Relaxed structures: YScSiO5

In YScSiO5, one O atom in 20 (site 3 of 10) was replaced by F or Cl. All runs used one cell of 32 atoms, in which the atoms and the lattice relaxed.

F substituting for O (site 3 of 10) in YScSiO5 (C2), 1 in 20, spin-polarized, relaxed in r2SCAN:
32
Lattice="0.0291 -6.5918 -0.0475 -7.1106 3.327 -0.0142 -1.6998 3.2395 -8.7194" pbc="T T T"
Si -6.456 0.591 -8.318
O -4.872 0.907 -8.188
Sc -7.399 4.126 -8.222
O -7.426 1.916 -8.133
O -3.69 3.346 -7.607
O -2.255 0.672 -7.538
O -6.924 -0.563 -7.26
Y -2.308 -1.627 -6.855
Sc -3.687 1.566 -6.474
F -6.368 3.804 -5.998
O -3.772 -0.538 -5.64
O -5.633 1.478 -5.45
O -2.622 -3.511 -5.342
Y -5.916 -0.671 -5.191
O -1.068 -1.067 -4.99
Si -6.627 2.592 -4.869
O -7.707 -1.117 -3.86
Si -2.154 -3.952 -3.843
Y -2.859 -0.74 -3.521
O -6.115 3.133 -3.463
O -3.164 1.431 -3.347
O -5.018 -0.56 -3.133
O -2.347 -2.77 -2.739
Sc -5.039 1.601 -2.22
Y -6.52 -1.635 -1.96
O -1.72 -0.501 -1.478
O -6.662 0.64 -1.364
O -5.145 -3.185 -1.088
Sc -1.49 -2.529 -0.797
O -1.347 -4.663 -0.589
O -3.88 0.845 -0.612
Si -2.311 0.578 -0.411

F substituting for O (site 3 of 10) in YScSiO5 (C2), 1 in 20, spin-polarized, relaxed in PBEsol:
32
Lattice="0.0294 -6.5458 -0.0455 -7.0954 3.3041 -0.0001 -1.6779 3.2194 -8.6863" pbc="T T T"
Si -6.435 0.577 -8.268
Sc -7.387 4.111 -8.183
O -4.845 0.886 -8.148
O -7.395 1.924 -8.102
O -3.67 3.319 -7.581
O -2.209 0.654 -7.481
O -6.919 -0.566 -7.195
Y -2.291 -1.622 -6.833
Sc -3.668 1.543 -6.441
F -6.347 3.769 -5.991
O -3.76 -0.559 -5.613
O -5.608 1.444 -5.411
O -2.6 -3.473 -5.327
Y -5.886 -0.688 -5.152
O -1.069 -1.064 -4.966
Si -6.606 2.569 -4.838
Si -2.129 -3.92 -3.824
O -7.666 -1.128 -3.821
Y -2.843 -0.751 -3.517
O -6.065 3.127 -3.44
O -3.161 1.415 -3.343
O -4.993 -0.548 -3.101
O -2.322 -2.744 -2.707
Sc -5.005 1.581 -2.257
Y -6.502 -1.609 -1.922
O -1.731 -0.477 -1.494
O -6.608 0.664 -1.35
O -5.183 -3.211 -1.06
Sc -1.461 -2.471 -0.756
O -1.325 -4.605 -0.572
O -3.896 0.894 -0.605
Si -2.317 0.6 -0.414

Cl substituting for O (site 3 of 10) in YScSiO5 (C2), 1 in 20, spin-polarized, relaxed in r2SCAN:
32
Lattice="0.0452 -6.6373 -0.0536 -7.1029 3.3664 0.0072 -1.6818 3.2582 -8.7561" pbc="T T T"
Sc -7.453 4.448 -8.4
Si -6.509 0.643 -8.288
O -7.473 1.979 -8.33
O -4.922 0.958 -8.185
O -3.481 3.318 -7.756
O -2.244 0.673 -7.609
O -7.026 -0.341 -7.094
Y -2.241 -1.64 -6.912
Sc -3.648 1.551 -6.508
Cl -5.928 3.703 -6.416
O -3.724 -0.527 -5.68
O -2.631 -3.556 -5.357
Y -5.901 -0.683 -5.1
O -5.515 1.406 -5.066
O -1.009 -1.099 -5.007
Si -6.573 2.558 -4.735
Si -2.153 -3.979 -3.853
O -7.691 -1.08 -3.814
Y -2.817 -0.756 -3.565
O -6.122 3.244 -3.377
O -3.132 1.415 -3.345
O -4.95 -0.624 -3.054
O -2.396 -2.791 -2.761
Sc -4.999 1.539 -2.3
Y -6.51 -1.645 -1.886
O -1.743 -0.486 -1.546
O -6.705 0.699 -1.467
O -5.273 -3.42 -0.899
Sc -1.512 -2.523 -0.815
O -1.378 -4.654 -0.647
O -3.879 0.872 -0.606
Si -2.296 0.593 -0.459

Cl substituting for O (site 3 of 10) in YScSiO5 (C2), 1 in 20, spin-polarized, relaxed in PBEsol:
32
Lattice="0.0542 -6.5901 -0.0555 -7.101 3.3521 0.0119 -1.6803 3.2343 -8.6961" pbc="T T T"
O -7.472 1.973 -8.27
Sc -7.457 4.422 -8.33
Si -6.497 0.635 -8.23
O -4.906 0.957 -8.124
O -3.485 3.283 -7.704
O -2.218 0.674 -7.529
O -7.008 -0.365 -7.036
Y -2.246 -1.624 -6.876
Sc -3.646 1.538 -6.448
Cl -5.911 3.654 -6.402
O -3.73 -0.535 -5.643
O -2.621 -3.501 -5.332
Y -5.886 -0.709 -5.059
O -1.026 -1.086 -4.983
O -5.513 1.379 -4.996
Si -6.58 2.546 -4.704
Si -2.135 -3.936 -3.826
O -7.671 -1.068 -3.78
Y -2.819 -0.758 -3.549
O -6.109 3.251 -3.351
O -3.139 1.403 -3.335
O -4.94 -0.621 -3.023
O -2.378 -2.758 -2.719
Sc -4.998 1.525 -2.325
Y -6.511 -1.623 -1.857
O -1.723 -0.454 -1.565
O -6.678 0.709 -1.454
O -5.28 -3.41 -0.902
Sc -1.485 -2.463 -0.784
O -1.365 -4.59 -0.617
O -3.897 0.882 -0.617
Si -2.306 0.607 -0.465
